Relaxed structures: GaP

Biaxial strain was applied to GaP in the (11-20) plane. Positive strain is tensile. The atoms and the rest of the lattice relaxed, so that the only stress is the imposed one.

GaP (P63mc), -0.75% biaxial strain in the (11-20) plane, relaxed in r2SCAN (VASP):
{"group": "Cmc2_1", "cell": {"a": 3.855, "b": 6.601, "c": 6.288}, "sites": [["Ga", "4a", 0, 0.3335, 0.0002], ["P", "4a", 0, 0.3319, 0.6258]]}

GaP (P63mc), -0.75% biaxial strain in the (11-20) plane, relaxed in PBEsol (Quantum ESPRESSO):
{"group": "Cmc2_1", "cell": {"a": 3.848, "b": 6.585, "c": 6.268}, "sites": [["Ga", "4a", 0, 0.3335, 0.0003], ["P", "4a", 0, 0.3319, 0.6257]]}

GaP (P63mc), -0.75% biaxial strain in the (11-20) plane, relaxed in LDA (GPAW):
{"group": "Cmc2_1", "cell": {"a": 3.849, "b": 6.585, "c": 6.268}, "sites": [["Ga", "4a", 0, 0.3336, 0.0003], ["P", "4a", 0, 0.3317, 0.6257]]}

GaP (P63mc), -2.25% biaxial strain in the (11-20) plane, relaxed in r2SCAN (VASP):
{"group": "Cmc2_1", "cell": {"a": 3.891, "b": 6.502, "c": 6.193}, "sites": [["Ga", "4a", 0, 0.3345, 0.0011], ["P", "4a", 0, 0.3281, 0.6249]]}

GaP (P63mc), -2.25% biaxial strain in the (11-20) plane, relaxed in PBEsol (Quantum ESPRESSO):
{"group": "Cmc2_1", "cell": {"a": 3.886, "b": 6.486, "c": 6.173}, "sites": [["Ga", "4a", 0, 0.3344, 0.0013], ["P", "4a", 0, 0.3279, 0.6247]]}

GaP (P63mc), -2.25% biaxial strain in the (11-20) plane, relaxed in LDA (GPAW):
{"group": "Cmc2_1", "cell": {"a": 3.891, "b": 6.485, "c": 6.173}, "sites": [["Ga", "4a", 0, 0.3345, 0.0014], ["P", "4a", 0, 0.3275, 0.6246]]}

GaP (P63mc), -2.25% biaxial strain in the (11-20) plane, other dimensions held, relaxed in r2SCAN (VASP):
{"group": "Cmc2_1", "cell": {"a": 3.84, "b": 6.502, "c": 6.193}, "sites": [["Ga", "4a", 0, 0.3341, 0.0006], ["P", "4a", 0, 0.33, 0.6254]]}

GaP (P63mc), -2.25% biaxial strain in the (11-20) plane, other dimensions held, relaxed in PBEsol (Quantum ESPRESSO):
{"group": "Cmc2_1", "cell": {"a": 3.831, "b": 6.486, "c": 6.173}, "sites": [["Ga", "4a", 0, 0.3339, 0.0007], ["P", "4a", 0, 0.33, 0.6253]]}

GaP (P63mc), -2.25% biaxial strain in the (11-20) plane, other dimensions held, relaxed in LDA (GPAW):
{"group": "Cmc2_1", "cell": {"a": 3.831, "b": 6.485, "c": 6.173}, "sites": [["Ga", "4a", 0, 0.3341, 0.0007], ["P", "4a", 0, 0.3298, 0.6253]]}
